Relaxed structures: V3Te4

Shear strain was applied to V3Te4 between [100] and [010]. The strain is the decrease of the right angle between them, in hundredths of a radian. Only the atoms relaxed in the strained cells.

V3Te4 (C2/m), spin-polarized, relaxed in PBEsol (VASP):
{"group": "C2/m", "cell": {"a": 14.005, "b": 3.563, "c": 6.57, "beta": 115.9}, "sites": [["Te", "4i", 0.1032, 0, 0.4476], ["Te", "4i", 0.1426, 0.5, 0.974], ["V", "2a", 0, 0, 0], ["V", "4i", 0.2453, 0.5, 0.6795]]}

V3Te4 (C2/m), +1.5% shear strain between [100] and [010], spin-polarized, relaxed in PBEsol (VASP):
{"group": "P-1", "cell": {"a": 3.563, "b": 6.57, "c": 7.2, "alpha": 115.03, "beta": 103.47, "gamma": 90.38}, "sites": [["Te", "2i", 0.1071, 0.4476, 0.2064], ["Te", "2i", 0.3581, 0.026, 0.7148], ["V", "1a", 0, 0, 0], ["V", "2i", 0.2561, 0.3206, 0.5093]]}

V3Te4 (C2/m), +3% shear strain between [100] and [010], spin-polarized, relaxed in PBEsol (VASP):
{"group": "P-1", "cell": {"a": 3.564, "b": 6.57, "c": 7.175, "alpha": 115.03, "beta": 102.65, "gamma": 90.75}, "sites": [["Te", "2i", 0.1109, 0.4477, 0.2063], ["Te", "2i", 0.3587, 0.026, 0.7147], ["V", "1a", 0, 0, 0], ["V", "2i", 0.2574, 0.3208, 0.5093]]}

V3Te4 (C2/m), +4.5% shear strain between [100] and [010], spin-polarized, relaxed in PBEsol (VASP):
{"group": "P-1", "cell": {"a": 3.564, "b": 6.57, "c": 7.15, "alpha": 115.02, "beta": 101.84, "gamma": 91.13}, "sites": [["Te", "2i", 0.1147, 0.4477, 0.2061], ["Te", "2i", 0.3593, 0.0261, 0.7146], ["V", "1a", 0, 0, 0], ["V", "2i", 0.2588, 0.321, 0.5093]]}
